Relaxed structures: Ta3Ge2Si4

The outermost plane of Si on both faces of a (001) film of Ta3Ge2Si4 was replaced by Sn or Pt. The film has 18 atoms in its cell. They relaxed, at the in-plane lattice that an earlier step gave it.

A (001) film of Ta3Ge2Si4, about 13 Å thick ({0001} on the underlying hexagonal axes), relaxed in PBEsol (GPAW):
18
Lattice="4.8247 0 0 -2.4006 4.1715 0 0 0 24.1121" pbc="T T F"
Si 3.581 0.817 6.385
Si -1.157 3.355 6.385
Ta 1.212 2.086 6.574
Ge 1.169 0.664 8.704
Ge 1.255 3.507 8.704
Ta -1.2 2.086 8.765
Ta 2.412 0 10.977
Si -0.009 1.343 10.965
Si 2.433 2.828 10.965
Si 3.668 0.683 13.147
Ta 1.212 2.086 13.136
Si -1.244 3.489 13.147
Ta -1.2 2.086 15.348
Ge 1.162 0.677 15.408
Ge 1.262 3.494 15.408
Ta 2.412 0 17.538
Si -0.081 1.485 17.727
Si 2.506 2.686 17.727

A (001) film of Ta3Ge2Si4, about 13 Å thick ({0001} on the underlying hexagonal axes), with Sn for the outermost Si, relaxed in PBEsol (GPAW):
18
Lattice="4.8247 0 0 -2.4006 4.1715 0 0 0 24.3206" pbc="T T F"
Sn 3.616 0.718 6.116
Sn -1.192 3.453 6.116
Ta 1.212 2.086 6.737
Ge 1.174 0.667 8.845
Ta -1.2 2.086 8.813
Ge 1.25 3.505 8.845
Si -0.019 1.347 11.048
Si 2.443 2.825 11.048
Ta 2.412 0 11.11
Ta 1.212 2.086 13.211
Si 3.67 0.693 13.272
Si -1.246 3.479 13.272
Ge 1.166 0.68 15.476
Ta -1.2 2.086 15.508
Ge 1.258 3.491 15.476
Ta 2.412 0 17.584
Sn -0.014 1.406 18.204
Sn 2.438 2.766 18.204

A (001) film of Ta3Ge2Si4, about 13 Å thick ({0001} on the underlying hexagonal axes), with Pt for the outermost Si, relaxed in PBEsol (GPAW):
18
Lattice="4.8247 0 0 -2.4006 4.1715 0 0 0 24.3206" pbc="T T F"
Pt 3.612 0.707 6.453
Pt -1.188 3.465 6.453
Ta 1.212 2.086 6.687
Ge 1.182 0.652 8.815
Ta -1.2 2.086 8.774
Ge 1.242 3.52 8.815
Ta 2.412 0 11.093
Si -0.019 1.352 11.052
Si 2.443 2.82 11.052
Ta 1.212 2.086 13.228
Si 3.665 0.696 13.269
Si -1.241 3.476 13.269
Ge 1.158 0.695 15.506
Ta -1.2 2.086 15.547
Ge 1.266 3.477 15.506
Ta 2.412 0 17.634
Pt -0.002 1.404 17.867
Pt 2.426 2.768 17.867
